Relaxed structures: As2Te3

Biaxial strain was applied to a sheet of As2Te3 in its plane. Positive strain is tensile. Only the atoms relaxed in the strained cells.

A sheet of As2Te3, -0.8% biaxial strain in its plane, relaxed in PBEsol (VASP):
10
Lattice="3.953 0 0 0 9.8642 0 0 0 19.2451" pbc="T T F"
Te 0 2.705 6.583
As 1.976 4.127 7.815
Te 1.976 9.307 7.823
As 0 1.054 8.948
Te 0 6.24 9.12
Te 1.976 2.846 10.125
As 1.976 8.031 10.297
As 0 4.959 11.43
Te 0 9.643 11.422
Te 1.976 6.381 12.662

A sheet of As2Te3, +0.8% biaxial strain in its plane, relaxed in PBEsol (VASP):
10
Lattice="4.0167 0 0 0 10.0233 0 0 0 19.2451" pbc="T T F"
Te 0 2.761 6.646
Te 2.008 9.542 7.833
As 2.008 4.157 7.88
As 0 1.082 8.997
Te 0 6.363 9.063
Te 2.008 2.869 10.182
As 2.008 8.15 10.248
As 0 5.076 11.365
Te 0 9.713 11.412
Te 2.008 6.471 12.599

A sheet of As2Te3, +1.6% biaxial strain in its plane, relaxed in PBEsol (VASP):
10
Lattice="4.0486 0 0 0 10.1029 0 0 0 19.2451" pbc="T T F"
Te 0 2.79 6.677
Te 2.024 9.659 7.839
As 2.024 4.173 7.91
As 0 1.096 9.021
Te 0 6.423 9.038
Te 2.024 2.882 10.207
As 2.024 8.21 10.224
As 0 5.132 11.335
Te 0 9.75 11.406
Te 2.024 6.516 12.568
